Relaxed structures: SnS2

Sheets with different numbers of (0001) layers were taken from layered SnS2, stacked as in the bulk. Each sheet stands free in vacuum, and its atoms and in-plane lattice relaxed.

A sheet of SnS2 (P-3m1), 5 layers, relaxed in PBE+D3(BJ) (VASP):
15
Lattice="3.6659 0 0 -1.833 3.1748 0 0 0 39.1546" pbc="T T F"
S 1.833 1.058 6.472
Sn 0 0 7.954
S 0 2.117 9.434
S 1.833 1.058 12.284
Sn 0 0 13.763
S 0 2.117 15.242
S 1.833 1.058 18.098
Sn 0 0 19.577
S 0 2.117 21.056
S 1.833 1.058 23.912
Sn 0 0 25.391
S 0 2.117 26.87
S 1.833 1.058 29.72
Sn 0 0 31.2
S 0 2.117 32.683
